Relaxed structures: Ni2Cu4Al9

In Ni2Cu4Al9, every Ni atom was replaced by Co, Rh, Ir or Pt. Each began in the structure of Ni2Cu4Al9, and the atoms and the lattice relaxed within its symmetry.

Co2Cu4Al9 (P-3m1), relaxed in PBEsol (VASP):
{"group": "P-3m1", "cell": {"a": 4.063, "c": 14.756}, "sites": [["Al", "1a", 0, 0, 0], ["Al", "2c", 0, 0, 0.3547], ["Al", "2d", "1/3", "2/3", 0.1202], ["Al", "2d", "1/3", "2/3", 0.4553], ["Al", "2d", "1/3", "2/3", 0.7793], ["Co", "2d", "1/3", "2/3", 0.62], ["Cu", "2d", "1/3", "2/3", 0.2866], ["Cu", "2d", "1/3", "2/3", 0.9484]]}

Rh2Cu4Al9 (P-3m1), relaxed in PBEsol (VASP):
{"group": "P-3m1", "cell": {"a": 4.136, "c": 15.03}, "sites": [["Al", "1a", 0, 0, 0], ["Al", "2c", 0, 0, 0.3466], ["Al", "2d", "1/3", "2/3", 0.118], ["Al", "2d", "1/3", "2/3", 0.4532], ["Al", "2d", "1/3", "2/3", 0.7862], ["Cu", "2d", "1/3", "2/3", 0.2802], ["Cu", "2d", "1/3", "2/3", 0.9506], ["Rh", "2d", "1/3", "2/3", 0.6223]]}

Ir2Cu4Al9 (P-3m1), relaxed in PBEsol (VASP):
{"group": "P-3m1", "cell": {"a": 4.153, "c": 15.065}, "sites": [["Al", "1a", 0, 0, 0], ["Al", "2c", 0, 0, 0.3487], ["Al", "2d", "1/3", "2/3", 0.1175], ["Al", "2d", "1/3", "2/3", 0.4531], ["Al", "2d", "1/3", "2/3", 0.7872], ["Cu", "2d", "1/3", "2/3", 0.2792], ["Cu", "2d", "1/3", "2/3", 0.9509], ["Ir", "2d", "1/3", "2/3", 0.6218]]}

Pt2Cu4Al9 (P-3m1), relaxed in PBEsol (VASP):
{"group": "P-3m1", "cell": {"a": 4.182, "c": 14.96}, "sites": [["Al", "1a", 0, 0, 0], ["Al", "2c", 0, 0, 0.3384], ["Al", "2d", "1/3", "2/3", 0.1174], ["Al", "2d", "1/3", "2/3", 0.4505], ["Al", "2d", "1/3", "2/3", 0.7889], ["Cu", "2d", "1/3", "2/3", 0.2783], ["Cu", "2d", "1/3", "2/3", 0.9518], ["Pt", "2d", "1/3", "2/3", 0.6187]]}

Pt2Cu4Al9 (P-3m1), held on the lattice of Ni2Cu4Al9, relaxed in r2SCAN (VASP):
{"group": "P-3m1", "cell": {"a": 4.085, "c": 14.68}, "sites": [["Al", "1a", 0, 0, 0], ["Al", "2c", 0, 0, 0.3343], ["Al", "2d", "1/3", "2/3", 0.1167], ["Al", "2d", "1/3", "2/3", 0.4503], ["Al", "2d", "1/3", "2/3", 0.7894], ["Cu", "2d", "1/3", "2/3", 0.2767], ["Cu", "2d", "1/3", "2/3", 0.9511], ["Pt", "2d", "1/3", "2/3", 0.6183]]}

Pt2Cu4Al9 (P-3m1), held on the lattice of Ni2Cu4Al9, relaxed in PBEsol (VASP):
{"group": "P-3m1", "cell": {"a": 4.085, "c": 14.677}, "sites": [["Al", "1a", 0, 0, 0], ["Al", "2c", 0, 0, 0.3337], ["Al", "2d", "1/3", "2/3", 0.117], ["Al", "2d", "1/3", "2/3", 0.4505], ["Al", "2d", "1/3", "2/3", 0.7898], ["Cu", "2d", "1/3", "2/3", 0.2773], ["Cu", "2d", "1/3", "2/3", 0.9519], ["Pt", "2d", "1/3", "2/3", 0.6189]]}
